Nb2Mo2C3 (R3m)

This crystal was built from V4C3 (R-3m) by replacing V by Mo, then making a 4 + 4 superlattice of Mo and Nb (0001) planes.

Our DFT code relaxed the cell in r2SCAN, with our DFT code's soft PAW datasets, plane waves to 500 eV, Gaussian smearing of 0.1 eV. A copy was also relaxed with the hybrid HSE06 (our DFT code) and PBEsol (VASP).

Computing times, on virtual CPUs of a shared AMD EPYC server
Method | k-points | One run
r2SCAN (our DFT code) | 11×11×11 | 4.6 min on 1 CPU
r2SCAN (VASP) | 11×11×11 | not given
PBEsol (VASP) | 11×11×11 | not given
r2SCAN+SOC (our DFT code) | 11×11×11 | 2.9 min on 6 CPUs
HSE06 (our DFT code) | 10×10×10 | 1.7 min on 16 CPUs
One run is the wall time to compute the 14-atom cell from scratch, at fixed geometry with those k-points, plus any analysis of its bands, orbitals and charges, which differs between methods.

The formation energy's elemental references include diamond-cubic C. HSE06 tends to make a metal's bands too wide and its moments too large, so a GGA is often nearer to measurement. The density of states is a broadened average over interpolated bands, and can be 20% or more from the value at the Fermi level itself.

The crystal is trigonal (R3m). Its primitive cell in fractional coordinates:
a, b, c = 3.124, 3.124, 19.856 Å; α, β, γ = 94.51°, 90°, 120°
C 0.9984 0.9968 0.9952
C 0.5016 0.0033 0.5049
C 0.7082 0.4163 0.1245
C 0.213 0.426 0.639
C 0.7902 0.5804 0.3707
C 0.2886 0.5771 0.8657
Nb 0.0607 0.1214 0.1821
Nb 0.4368 0.8737 0.3105
Nb 0.1455 0.2909 0.4364
Nb 0.8574 0.7148 0.5722
Mo 0.5642 0.1283 0.6925
Mo 0.9385 0.8769 0.8154
Mo 0.6429 0.2859 0.9288
Mo 0.354 0.708 0.062

Method | Formation energy (eV/atom) | Volume per atom (Å³) | Density of states within 0.4 eV of E_F (states/eV per atom)
r2SCAN | −0.357 | 11.94 | 0.40
HSE06 | −0.347 | 11.71 | 0.29
PBEsol | −0.344 | 11.69 | 0.41

It has no band gap in r2SCAN, and the states at the Fermi level are mainly Mo d and Nb d. It has none in HSE06 either.

At 0 K, the machine-learned potential PET-OMAD-S finds it unstable, with imaginary vibration in a supercell of 56 atoms (down to 107i cm⁻¹).